Monoclinic Ca3Ag2F8 from first principles

The starting structure is a calculated one from the Alexandria database (agm005621216).

We optimised the atoms and lattice with plane-wave HSE06, keeping the symmetry. We then ran the hybrid HSE03+SOC on the result. For comparison we relaxed it with r2SCAN and the machine-learned potential SevenNet-0.

Computing times, on virtual CPUs of a shared AMD EPYC server
Method | k-points | One run
HSE06 | 4×8×3 | 65 s on 4 CPUs
r2SCAN | 4×8×3 | 87 s on 1 CPU
r2SCAN+D3(BJ)-ATM | 4×8×3 | 46 s on 1 CPU
HSE03+SOC | 3×5×2 | 2 min on 6 CPUs
SevenNet-0 | n/a | under 1 s on 1 CPU
One run is the wall time to compute the 13-atom cell from scratch, at fixed geometry with those k-points, plus any analysis of its bands, orbitals and charges, which differs between methods. Semilocal runs correct the energies, forces and stresses of HSE03+SOC for a coarse k-mesh, and a single run's time leaves them out.

HSE03 is the screened hybrid HSE with about the range that was first printed for it, which is shorter than HSE06's.

data_Ca3Ag2F8
_symmetry_space_group_name_H-M 'P2/m'
_symmetry_Int_Tables_number 10
_cell_length_a 6.839
_cell_length_b 3.659
_cell_length_c 9.69
_cell_angle_alpha 90
_cell_angle_beta 90.45
_cell_angle_gamma 90
loop_
_atom_site_label
_atom_site_fract_x
_atom_site_fract_y
_atom_site_fract_z
F1 0.3009 0 0.3331
F2 0.0804 0 0.7721
F3 0.1606 0.5 0.0848
F4 0.1804 0.5 0.5525
Ca1 0 0 0
Ca2 0.1018 0.5 0.318
Ag1 0.6235 0 0.3702

Ag has 4 F at 2.23 to 2.46 Å.

At 0 K, PBEsol in a DFT program finds almost no stiffness against one strain.

Band gap (eV): HSE06 gives 4.34, r2SCAN gives 2.65, HSE03+SOC gives 3.96
Formation energy (eV/atom): HSE06 gives −3.087, r2SCAN gives −3.190, SevenNet-0 gives −2.932
Volume per atom (Å³): HSE06 gives 18.65, r2SCAN gives 18.10, SevenNet-0 gives 18.96
Bulk modulus (GPa): SevenNet-0 gives 37
Harmonic-mean electron mass (m_e): r2SCAN gives 0.979, HSE03+SOC gives 0.926
Highest TO phonon at Γ (cm⁻¹): SevenNet-0 gives 373

In HSE06 the gap is indirect.